Computed properties of Fe8GaN4 (I4/m)

Fe8GaN4 was derived from Ti8GaN4 (C2/m) by replacing Ti by Fe.

The geometry is from r2SCAN (500 eV cutoff) under symmetry constraints. Values from PBEsol follow a separate relaxation.

Computing times, on virtual CPUs of a shared AMD EPYC server
Method | k-points | One run
r2SCAN | 10×10×10 | 2 min on 4 CPUs
PBEsol | 10×10×10 | 2.2 min on 2 CPUs
r2SCAN (second run) | 10×10×10 | 3.6 min on 2 CPUs
One run is the wall time to compute the 13-atom cell from scratch, at fixed geometry with those k-points, plus any analysis of its bands, orbitals and charges, which differs between methods.

A machine-learned potential finds that this structure, once disturbed, distorts and gains at least 35 meV per atom. r2SCAN tends to overstate a metal's moments. The density of states is a broadened average over interpolated bands, and can be 20% or more from the value at the Fermi level itself. Bulk Fe8GaN4 was computed with parallel spins. At its relaxed geometry under PBEsol, the lower of two antiparallel starts ends within 15 meV per magnetic atom, so the true order is left open. That test may not hold for r2SCAN, which finds much larger moments.

The crystal is tetragonal (I4/m). Its primitive cell in POSCAR format:
Fe8GaN4
1.0
0 -2.8404 0
-6.6975 1.4202 0.0266
-0.0266 1.4202 -6.6975
N Fe Ga
4 8 1
Direct
0.8563 0.1854 0.5272
0.1437 0.8146 0.4728
0.6709 0.5272 0.8146
0.3291 0.4728 0.1854
0.9508 0.6091 0.2925
0.0492 0.3909 0.7075
0.676 0.3136 0.0384
0.324 0.6864 0.9616
0.6583 0.7075 0.6091
0.3417 0.2925 0.3909
0.6376 0.9616 0.3136
0.3624 0.0384 0.6864
0 0 0

Method | Formation energy (eV/atom) | Spin moment per atom (μB) | Volume per atom (Å³) | Density of states within 0.4 eV of E_F (states/eV per atom)
r2SCAN | 0.168 | 0.83 | 9.80 | 0.70
PBEsol | −0.152 | 0.43 | 9.26 | 0.99

It has no band gap in r2SCAN, and the states at the Fermi level are mainly Fe d. PBEsol+DMFT in the program w2dynamics has no result, as it moved more charge than its fixed density allows.

At 0 K, the machine-learned potential MACE-MPA-0 finds a vibration that is very soft or unstable. In r2SCAN it is unstable against its elements.